Crystal record: Nb2FeIr3 (Cmmm)

This crystal was derived from V2FeIr3 (Cmmm) by replacing V by Nb.

Structure relaxed by r2SCAN in our DFT code. Relaxed separately: PBEsol (our DFT code) and the machine-learned potential PET-OMat-S.

Computing times, on virtual CPUs of a shared AMD EPYC server
Method | k-points | One run
r2SCAN (our DFT code) | 11×11×11 | 3.2 min on 2 CPUs
PBEsol (our DFT code) | 11×11×11 | 3.3 min on 1 CPU
TM (VASP) | 11×11×11 | not given
r2SCAN+rVV10 (our DFT code) | 11×11×11 | 92 s on 2 CPUs
PET-OMat-S | n/a | under 1 s on 1 CPU
PBEsol+DMFT (w2dynamics) | 10×10×10 | not given
One run is the wall time to compute the 6-atom cell from scratch, at fixed geometry with those k-points, plus any analysis of its bands, orbitals and charges, which differs between methods. DMFT's k-points and times are for primitive cells, which can have fewer atoms, and one run covers its bands and all the iterations of its loop.

r2SCAN tends to overstate a metal's moments. The density of states is a broadened average over interpolated bands, and can be 20% or more from the value at the Fermi level itself. Bulk Nb2FeIr3 was computed with parallel spins. At its relaxed geometry under PBEsol, one antiparallel start ends within 15 meV per magnetic atom, so the true order is left open. That test may not hold for r2SCAN, which finds much larger moments.

Property | Method and value
Formation energy (eV/atom) | r2SCAN gives −0.486, PBEsol gives −0.487, PET-OMat-S gives −0.450
Spin moment per atom (μB) | r2SCAN gives 0.21, PBEsol gives 0.03
Volume per atom (Å³) | r2SCAN gives 14.90, PBEsol gives 14.40, PET-OMat-S gives 14.96
Bulk modulus (GPa) | r2SCAN gives 265, PBEsol gives 298, PET-OMat-S gives 248
Density of states at E_F (states/eV per atom) | r2SCAN gives 0.47, PBEsol gives 0.55
Shear modulus (GPa) | r2SCAN gives 127, PBEsol gives 147, PET-OMat-S gives 125

It has no band gap in r2SCAN. The hybrid HSE06 in our DFT code has no result, as its electronic state failed the program's own checks. The hybrid HSE12 in our DFT code has no result, as its electronic state failed the program's own checks. Dynamical mean-field theory (PBEsol+DMFT in w2dynamics; U = 6.6 eV and J = 0.82 eV on Fe d; U = 3 eV and J = 0.48 eV on Nb d) describes the paramagnet at 600 K. Such results depend on U and J. The paramagnet is a Fermi liquid. It has a mass enhancement of 1.4 and no large unscreened d moment.

At 0 K, PBEsol finds no imaginary vibration at the zone centre.

The crystal is orthorhombic (Cmmm). Its primitive cell in extended XYZ format, in Å:
6
Lattice="1.9695 -5.9807 0 1.9695 5.9807 0 0 0 3.7936" pbc="T T T"
Nb 1.97 -1.87 0
Nb 1.97 1.87 0
Fe 0 0 0
Ir 1.97 0 1.897
Ir 1.97 -4.019 1.897
Ir 1.97 4.019 1.897